Orthorhombic TiAuZnGa from first principles

The starting structure is a calculated one from the Alexandria database (agm005181372).

r2SCAN: meta-GGA DFT (our DFT code), gave the structure
PBEsol: plane-wave DFT (our DFT code), relaxed for itself

Computing times, on virtual CPUs of a shared AMD EPYC server
Method | k-points | One run
r2SCAN (our DFT code) | 10×10×10 | 70 s on 1 CPU
PBEsol (our DFT code) | 10×10×10 | 33 s on 1 CPU
r2SCAN+rVV10 (VASP) | 10×10×10 | not given
MS-B86bl (VASP) | 10×10×10 | not given
HSE06 (our DFT code) | 8×8×8 | 49 s on 4 CPUs
HSE12s (our DFT code) | 8×8×8 | 49 s on 4 CPUs
PBEsol+DMFT (w2dynamics) | 10×10×10 | not given
One run is the wall time to compute the 4-atom cell from scratch, at fixed geometry with those k-points, plus any analysis of its bands, orbitals and charges, which differs between methods. DMFT's k-points and times are for primitive cells, which can have fewer atoms, and one run covers its bands and all the iterations of its loop.

The plasma energy is the unscreened one, from the bands' slopes on the Fermi surface, which was sampled on a fine grid of its own, and not on the k-mesh. It is not the plasmon's energy, which is shifted by transitions between bands. Among metals that have been measured, Drude fits to optical data mostly come within 10% of such values for simple and noble metals. They are up to about 40% lower for transition metals and their compounds, and lower still for strongly correlated ones. The mean over directions is a root mean square. Spin-orbit coupling can matter with Au: in tests on metals with 5d elements, it lowered the plasma energy by 5% typically and 17% at most. The resistivity is only the part that phonons cause in a perfect, ordered crystal, by the Boltzmann equation with harmonic phonons and no thermal expansion. In tests, half of 74 compounds measured 1.1 to 2 times r2SCAN's value, or 1.2 to 2.1 times PBEsol's, in part from their defects. A quarter measured more, carbides often several times as much, and a few about a third less than was computed. Spin-orbit coupling is left out, and can matter with Au: in tests with Ta, W, Re, Ir and Pt, leaving it out put the resistivity 4 to 36% low. The mean over directions is the inverse of the mean conductivity, and is near a polycrystal's value.

data_TiAuZnGa
_symmetry_space_group_name_H-M 'Pmmm'
_symmetry_Int_Tables_number 47
_cell_length_a 3.893
_cell_length_b 3.91
_cell_length_c 4.106
_cell_angle_alpha 90
_cell_angle_beta 90
_cell_angle_gamma 90
loop_
_atom_site_label
_atom_site_fract_x
_atom_site_fract_y
_atom_site_fract_z
Ti1 0 0 0
Zn1 0.5 0 0.5
Ga1 0.5 0.5 0
Au1 0 0.5 0.5

At 0 K, r2SCAN finds no imaginary vibration in a supercell of 108 atoms.

Property | Method and value
Formation energy (eV/atom) | r2SCAN gives −0.379, PBEsol gives −0.393
Volume per atom (Å³) | r2SCAN gives 15.63, PBEsol gives 15.34
Resistivity from phonons at 300 K (mean over directions), in μΩ cm | r2SCAN gives 16.4, PBEsol gives 16.1
Drude plasma energy (mean over directions), in eV | r2SCAN gives 4.83, PBEsol gives 4.71

It has no band gap in r2SCAN, and the states at the Fermi level are mainly Ti d. It has none in HSE06 or HSE12s either. Dynamical mean-field theory (PBEsol+DMFT in w2dynamics; U = 3.7 eV and J = 0.57 eV on Ti d) describes the paramagnet at 600 K. Such results depend on U and J. The paramagnet is a Fermi liquid. It has a mass enhancement of 1.2 and no large unscreened d moment.